Relaxed structures: NbMoSe4

In a sheet of NbMoSe4, a fraction x of the Nb atoms was replaced by Ta. Every composition used one cell of 12 atoms with 2 of these sites, and the atoms and the in-plane lattice relaxed.

A sheet of TaNbMo2Se8, relaxed in PBE:
12
Lattice="0 -6.813 0 5.9028 3.4065 0 0 0 16.3872" pbc="T T F"
Se 0.522 -3.405 6.513
Se 3.424 -1.703 6.53
Se 0.522 -0.002 6.513
Se 3.428 1.703 6.555
Mo 2.455 -3.393 8.194
Nb 5.425 -1.703 8.194
Mo 2.455 -0.014 8.194
Ta 5.456 1.703 8.194
Se 3.428 1.703 9.832
Se 0.522 -3.405 9.874
Se 3.424 -1.703 9.857
Se 0.522 -0.002 9.874
